Triclinic PtTeSe4 from first principles

The starting structure is a calculated one from the Open Quantum Materials Database.

The geometry is from rVV10 (our DFT code, 420 eV cutoff) under symmetry constraints. Values from the machine-learned potential PET-OMat-S+D3(BJ) and r2SCAN+D3(BJ) (VASP) follow a separate relaxation.

Computing times, on virtual CPUs of a shared AMD EPYC server
Method | k-points | One run
rVV10 (our DFT code) | 7×4×4 | 42 s on 1 CPU
r2SCAN+D3(BJ) (VASP) | 7×4×4 | not given
TM (VASP) | 7×4×4 | not given
HSE06+D3(BJ) (VASP) | 4×3×3 | not given
PET-OMat-S+D3(BJ) | n/a | under 1 s on 1 CPU
One run is the wall time to compute the 6-atom cell from scratch, at fixed geometry with those k-points, plus any analysis of its bands, orbitals and charges, which differs between methods. Semilocal runs correct the energies, forces and stresses of HSE06+D3(BJ) (VASP) for a coarse k-mesh, and a single run's time leaves them out.

The relaxed crystal lies within 0.1 Å of the higher symmetry C2/m. In a test of crystals so near a higher symmetry, about one in twenty had stopped over 1 meV per atom short of its minimum. Spin-orbit coupling is left out of the properties listed below, though the crystal holds Pt and Te. The geometry comes from the rVV10 functional, which tends to make lattice constants too large, by up to about 3%.

The crystal is triclinic (P-1). Its primitive cell in JSON:
{"lattice_angstrom": [[3.8866, -0.0837, -0.0067], [-1.8328, 5.9872, -0.1595], [-0.0093, -1.2048, 6.6917]], "species": ["Se", "Se", "Se", "Se", "Te", "Pt"], "fractional": [[0.1383, 0.2726, 0.3476], [0.8617, 0.7274, 0.6524], [0.3746, 0.7508, 0.0907], [0.6254, 0.2492, 0.9093], [0.5, 0.0, 0.5], [0.0, 0.0, 0.0]]}

Te has 6 Se at 2.86 to 2.87 Å; Pt has 6 Se at 2.58 to 2.60 Å.

Property | rVV10 | PET-OMat-S+D3(BJ) | r2SCAN+D3(BJ)
Band gap (eV) | 0.00 | n/a | 0.11
Formation energy (eV/atom) | −0.117 | −0.156 | −0.165
Volume per atom (Å³) | 25.65 | 23.54 | 24.57
Bulk modulus (GPa) | 38 | 44 | 36
Shear modulus (GPa) | 14 | 16 | 17
Highest TO phonon at Γ (cm⁻¹) | 201 | 213 | 225

It has no band gap in rVV10.

At 0 K, rVV10 finds no imaginary vibration at the zone centre.